Relaxed structures: BiSbSeTe2

In BiSbSeTe2, every Bi atom was replaced by Sc, Ga or As. Each began in the structure of BiSbSeTe2, and the atoms and the lattice relaxed within its symmetry.

GaSbSeTe2 (R3m), unstable to distortion according to a learned potential, relaxed in PBE+D3(BJ):
{"group": "R3m", "cell": {"a": 4.051, "c": 28.573}, "sites": [["Ga", "3a", 0, 0, 0.3958], ["Sb", "3a", 0, 0, 0.6082], ["Se", "3a", 0, 0, 0.0056], ["Te", "3a", 0, 0, 0.2119], ["Te", "3a", 0, 0, 0.7785]]}
